Relaxed structures: Ti2PtAgAl2

In Ti2PtAgAl2, every Pt atom was replaced by Ru, Pd or Au. Each began in the structure of Ti2PtAgAl2, and the atoms and the lattice relaxed within its symmetry.

Ti2PtAgAl2 (P-6m2), relaxed in SCAN+rVV10 (VASP):
{"group": "P-6m2", "cell": {"a": 4.4, "c": 5.498}, "sites": [["Ag", "1f", "2/3", "1/3", 0.5], ["Al", "1d", "1/3", "2/3", 0.5], ["Al", "1e", "2/3", "1/3", 0], ["Pt", "1c", "1/3", "2/3", 0], ["Ti", "2g", 0, 0, 0.245]]}

Ti2RuAgAl2 (P-6m2), relaxed in r2SCAN (our DFT code):
{"group": "P-6m2", "cell": {"a": 4.447, "c": 5.412}, "sites": [["Ag", "1f", "2/3", "1/3", 0.5], ["Al", "1d", "1/3", "2/3", 0.5], ["Al", "1e", "2/3", "1/3", 0], ["Ru", "1c", "1/3", "2/3", 0], ["Ti", "2g", 0, 0, 0.2283]]}

Ti2RuAgAl2 (P-6m2), relaxed in SCAN+rVV10 (VASP):
{"group": "P-6m2", "cell": {"a": 4.423, "c": 5.352}, "sites": [["Ag", "1f", "2/3", "1/3", 0.5], ["Al", "1d", "1/3", "2/3", 0.5], ["Al", "1e", "2/3", "1/3", 0], ["Ru", "1c", "1/3", "2/3", 0], ["Ti", "2g", 0, 0, 0.2286]]}

Ti2PdAgAl2 (P-6m2), relaxed in r2SCAN (our DFT code):
{"group": "P-6m2", "cell": {"a": 4.458, "c": 5.517}, "sites": [["Ag", "1f", "2/3", "1/3", 0.5], ["Al", "1d", "1/3", "2/3", 0.5], ["Al", "1e", "2/3", "1/3", 0], ["Pd", "1c", "1/3", "2/3", 0], ["Ti", "2g", 0, 0, 0.2445]]}

Ti2PdAgAl2 (P-6m2), relaxed in SCAN+rVV10 (VASP):
{"group": "P-6m2", "cell": {"a": 4.424, "c": 5.481}, "sites": [["Ag", "1f", "2/3", "1/3", 0.5], ["Al", "1d", "1/3", "2/3", 0.5], ["Al", "1e", "2/3", "1/3", 0], ["Pd", "1c", "1/3", "2/3", 0], ["Ti", "2g", 0, 0, 0.2443]]}

Ti2AuAgAl2 (P-6m2), relaxed in r2SCAN (our DFT code):
{"group": "P-6m2", "cell": {"a": 4.438, "c": 5.744}, "sites": [["Ag", "1f", "2/3", "1/3", 0.5], ["Al", "1d", "1/3", "2/3", 0.5], ["Al", "1e", "2/3", "1/3", 0], ["Au", "1c", "1/3", "2/3", 0], ["Ti", "2g", 0, 0, 0.2524]]}

Ti2AuAgAl2 (P-6m2), relaxed in SCAN+rVV10 (VASP):
{"group": "P-6m2", "cell": {"a": 4.399, "c": 5.687}, "sites": [["Ag", "1f", "2/3", "1/3", 0.5], ["Al", "1d", "1/3", "2/3", 0.5], ["Al", "1e", "2/3", "1/3", 0], ["Au", "1c", "1/3", "2/3", 0], ["Ti", "2g", 0, 0, 0.2506]]}
